LaNiRuSi2 (P4/nmm)

This crystal was built from LaNiRuSn2 (P4/nmm) by replacing Sn by Si.

VASP relaxed the cell in r2SCAN, with PBE PAW potentials (Si, Ni, Ru_pv, La), a 500 eV cutoff, Gaussian smearing of 0.1 eV. A copy was also relaxed with PBEsol (VASP) and the machine-learned potential PET-OMat-S.

Computing times, on virtual CPUs of a shared Intel Xeon server
Method | k-points | One run
r2SCAN (VASP) | 7×7×3 | 4.5 min on 2 CPUs
PBEsol (VASP) | 7×7×3 | 3.4 min on 1 CPU
r2SCAN-L (VASP) | 7×7×3 | 27 min on 1 CPU
PET-OMat-S | n/a | under 1 s on 1 CPU
One run is the wall time to compute the 10-atom cell from scratch, at fixed geometry with those k-points, plus any analysis of its bands, orbitals and charges, which differs between methods.

The properties listed below are for a state with no moment on Ni. The density of states is a broadened average over interpolated bands, and can be 20% or more from the value at the Fermi level itself.

The crystal is tetragonal (P4/nmm). Its primitive cell in extended XYZ format, in Å:
10
Lattice="4.1775 0 0 0 4.1775 0 0 0 9.6656" pbc="T T T"
Ni 2.089 0 5.96
Ni 0 2.089 3.705
Ru 0 0 0
Ru 2.089 2.089 0
Si 0 0 4.833
Si 2.089 2.089 4.833
Si 2.089 0 8.506
Si 0 2.089 1.16
La 2.089 0 2.464
La 0 2.089 7.201

Formation energy (eV/atom): r2SCAN gives −0.842, PBEsol gives −0.847, PET-OMat-S gives −0.803
Volume per atom (Å³): r2SCAN gives 16.87, PBEsol gives 16.42, PET-OMat-S gives 16.98
Bulk modulus (GPa): PET-OMat-S gives 124
Density of states at E_F (states/eV per atom): r2SCAN gives 0.49, PBEsol gives 0.55

It has no band gap in r2SCAN.

At 0 K, PET-OMat-S finds no imaginary vibration in a supercell of 40 atoms.